Computed properties of Mn2HgS2Te (Imm2)

This crystal was derived from Cd2HgS2Te (Imm2; itself made from CdS by substitution) by replacing Cd by Mn.

We optimised the atoms and lattice with plane-wave PBEsol in VASP, keeping the symmetry. We then ran the hybrid HSE06 (VASP) on the result. For comparison we relaxed it with the machine-learned potential MACE-MPA-0.

Computing times, on virtual CPUs of a shared AMD EPYC server
Method | k-points | One run
PBEsol (VASP) | 9×9×9 | not given
r2SCAN (GPAW) | 9×9×9 | 10 min on 8 CPUs
HSE06 (VASP) | 5×5×5 | not given
MACE-MPA-0 | n/a | under 1 s on 1 CPU
One run is the wall time to compute the 6-atom cell from scratch, at fixed geometry with those k-points, plus any analysis of its bands, orbitals and charges, which differs between methods.

Spin-orbit coupling is left out of the properties listed below, though the crystal holds Hg and Te. The formation energy's elemental references include antiferromagnetic fcc Mn and the S8 molecule. Bulk Mn2HgS2Te was computed with parallel spins. At its relaxed geometry under PBEsol, the lower of two antiparallel starts ends about 225 meV per magnetic atom lower, so the moment, gap and stability given are not the ground state's.

data_Mn2HgS2Te
_symmetry_space_group_name_H-M 'Imm2'
_symmetry_Int_Tables_number 44
_cell_length_a 4.184
_cell_length_b 12.417
_cell_length_c 5.758
_cell_angle_alpha 90
_cell_angle_beta 90
_cell_angle_gamma 90
loop_
_atom_site_label
_atom_site_fract_x
_atom_site_fract_y
_atom_site_fract_z
S1 0 0.178 0.7307
Mn1 0 0.3139 0.024
Te1 0.5 0 0.2798
Hg1 0 0 0.9609

Mn has 3 S at 2.39 to 2.41 and 1 Te at 2.70 Å; Hg has 2 S at 2.58 and 2 Te at 2.78 Å.

At 0 K, PBEsol finds no imaginary vibration at the zone centre.

Property | PBEsol | HSE06 | MACE-MPA-0
Band gap (eV) | 0.00 | 1.21 | n/a
Formation energy (eV/atom) | −0.205 | n/a | −0.340
Spin moment per atom (μB) | 1.65 | 1.67 | n/a
Volume per atom (Å³) | 24.93 | n/a | 26.69
Bulk modulus (GPa) | 50 | n/a | 38

It has no band gap in PBEsol.